Relaxed structures: Ba2CaLaTe4

In Ba2CaLaTe4, a fraction x of the Ba atoms was replaced by Sr. Every composition used one cell of 8 atoms with 2 of these sites, and the atoms and the lattice relaxed.

Ba2CaLaTe4 (P2/m), relaxed in PBEsol (our DFT code):
{"group": "P2/m", "cell": {"a": 8.06, "b": 4.651, "c": 8.191, "beta": 109.24}, "sites": [["Ba", "1a", 0, 0, 0], ["Ba", "1e", 0.5, 0.5, 0], ["Ca", "1f", 0, 0.5, 0.5], ["La", "1g", 0.5, 0, 0.5], ["Te", "2m", 0.2393, 0, 0.7249], ["Te", "2n", 0.2549, 0.5, 0.2724]]}

Ba2CaLaTe4 (P2/m), relaxed in BEEF-vdW (VASP):
{"group": "P2/m", "cell": {"a": 8.268, "b": 4.766, "c": 8.381, "beta": 109.27}, "sites": [["Ba", "1a", 0, 0, 0], ["Ba", "1e", 0.5, 0.5, 0], ["Ca", "1f", 0, 0.5, 0.5], ["La", "1g", 0.5, 0, 0.5], ["Te", "2m", 0.2403, 0, 0.7254], ["Te", "2n", 0.2556, 0.5, 0.2724]]}

Ba2CaLaTe4 (P2/m), relaxed in r2SCAN+SOC (our DFT code):
{"group": "P2/m", "cell": {"a": 8.201, "b": 4.728, "c": 8.322, "beta": 109.24}, "sites": [["Ba", "1a", 0, 0, 0], ["Ba", "1e", 0.5, 0.5, 0], ["Ca", "1f", 0, 0.5, 0.5], ["La", "1g", 0.5, 0, 0.5], ["Te", "2m", 0.2394, 0, 0.7247], ["Te", "2n", 0.2549, 0.5, 0.2726]]}

Ba2CaLaTe4 (P2/m), relaxed in HSE06 (our DFT code):
{"group": "P2/m", "cell": {"a": 8.174, "b": 4.713, "c": 8.291, "beta": 109.21}, "sites": [["Ba", "1a", 0, 0, 0], ["Ba", "1e", 0.5, 0.5, 0], ["Ca", "1f", 0, 0.5, 0.5], ["La", "1g", 0.5, 0, 0.5], ["Te", "2m", 0.2398, 0, 0.725], ["Te", "2n", 0.2553, 0.5, 0.2725]]}

Ba2CaLaTe4 (P2/m), relaxed in HSE12s (our DFT code):
{"group": "P2/m", "cell": {"a": 8.181, "b": 4.716, "c": 8.295, "beta": 109.21}, "sites": [["Ba", "1a", 0, 0, 0], ["Ba", "1e", 0.5, 0.5, 0], ["Ca", "1f", 0, 0.5, 0.5], ["La", "1g", 0.5, 0, 0.5], ["Te", "2m", 0.2399, 0, 0.7253], ["Te", "2n", 0.2552, 0.5, 0.2722]]}

BaSrCaLaTe4 (P2/m), relaxed in PBEsol (our DFT code):
{"group": "P2/m", "cell": {"a": 7.971, "b": 4.597, "c": 8.061, "beta": 109.27}, "sites": [["Ba", "1e", 0.5, 0.5, 0], ["Ca", "1f", 0, 0.5, 0.5], ["La", "1g", 0.5, 0, 0.5], ["Sr", "1a", 0, 0, 0], ["Te", "2m", 0.2349, 0, 0.729], ["Te", "2n", 0.2457, 0.5, 0.2634]]}

BaSrCaLaTe4 (P2/m), relaxed in BEEF-vdW (VASP):
{"group": "P2/m", "cell": {"a": 8.184, "b": 4.711, "c": 8.251, "beta": 109.28}, "sites": [["Ba", "1e", 0.5, 0.5, 0], ["Ca", "1f", 0, 0.5, 0.5], ["La", "1g", 0.5, 0, 0.5], ["Sr", "1a", 0, 0, 0], ["Te", "2m", 0.2358, 0, 0.7294], ["Te", "2n", 0.2465, 0.5, 0.2634]]}

BaSrCaLaTe4 (P2/m), relaxed in r2SCAN+SOC (our DFT code):
{"group": "P2/m", "cell": {"a": 8.113, "b": 4.669, "c": 8.184, "beta": 109.25}, "sites": [["Ba", "1e", 0.5, 0.5, 0], ["Ca", "1f", 0, 0.5, 0.5], ["La", "1g", 0.5, 0, 0.5], ["Sr", "1a", 0, 0, 0], ["Te", "2m", 0.2347, 0, 0.729], ["Te", "2n", 0.2453, 0.5, 0.2631]]}

BaSrCaLaTe4 (P2/m), relaxed in HSE06 (our DFT code):
{"group": "P2/m", "cell": {"a": 8.084, "b": 4.657, "c": 8.159, "beta": 109.23}, "sites": [["Ba", "1e", 0.5, 0.5, 0], ["Ca", "1f", 0, 0.5, 0.5], ["La", "1g", 0.5, 0, 0.5], ["Sr", "1a", 0, 0, 0], ["Te", "2m", 0.2353, 0, 0.7292], ["Te", "2n", 0.2461, 0.5, 0.2635]]}

BaSrCaLaTe4 (P2/m), relaxed in HSE12s (our DFT code):
{"group": "P2/m", "cell": {"a": 8.092, "b": 4.659, "c": 8.162, "beta": 109.23}, "sites": [["Ba", "1e", 0.5, 0.5, 0], ["Ca", "1f", 0, 0.5, 0.5], ["La", "1g", 0.5, 0, 0.5], ["Sr", "1a", 0, 0, 0], ["Te", "2m", 0.2352, 0, 0.7295], ["Te", "2n", 0.2459, 0.5, 0.2632]]}

Sr2CaLaTe4 (P2/m), relaxed in PBEsol (our DFT code):
{"group": "P2/m", "cell": {"a": 7.905, "b": 4.549, "c": 7.941, "beta": 109.37}, "sites": [["Ca", "1f", 0, 0.5, 0.5], ["La", "1g", 0.5, 0, 0.5], ["Sr", "1a", 0, 0, 0], ["Sr", "1e", 0.5, 0.5, 0], ["Te", "2m", 0.2432, 0, 0.739], ["Te", "2n", 0.249, 0.5, 0.2576]]}

Sr2CaLaTe4 (P2/m), relaxed in BEEF-vdW (VASP):
{"group": "P2/m", "cell": {"a": 8.108, "b": 4.661, "c": 8.135, "beta": 109.39}, "sites": [["Ca", "1f", 0, 0.5, 0.5], ["La", "1g", 0.5, 0, 0.5], ["Sr", "1a", 0, 0, 0], ["Sr", "1e", 0.5, 0.5, 0], ["Te", "2m", 0.244, 0, 0.7391], ["Te", "2n", 0.2498, 0.5, 0.2579]]}

Sr2CaLaTe4 (P2/m), relaxed in r2SCAN+SOC (our DFT code):
{"group": "P2/m", "cell": {"a": 8.033, "b": 4.618, "c": 8.062, "beta": 109.37}, "sites": [["Ca", "1f", 0, 0.5, 0.5], ["La", "1g", 0.5, 0, 0.5], ["Sr", "1a", 0, 0, 0], ["Sr", "1e", 0.5, 0.5, 0], ["Te", "2m", 0.2433, 0, 0.7392], ["Te", "2n", 0.2488, 0.5, 0.2573]]}

Sr2CaLaTe4 (P2/m), relaxed in HSE06 (our DFT code):
{"group": "P2/m", "cell": {"a": 8.009, "b": 4.606, "c": 8.039, "beta": 109.33}, "sites": [["Ca", "1f", 0, 0.5, 0.5], ["La", "1g", 0.5, 0, 0.5], ["Sr", "1a", 0, 0, 0], ["Sr", "1e", 0.5, 0.5, 0], ["Te", "2m", 0.2436, 0, 0.7392], ["Te", "2n", 0.2493, 0.5, 0.2577]]}
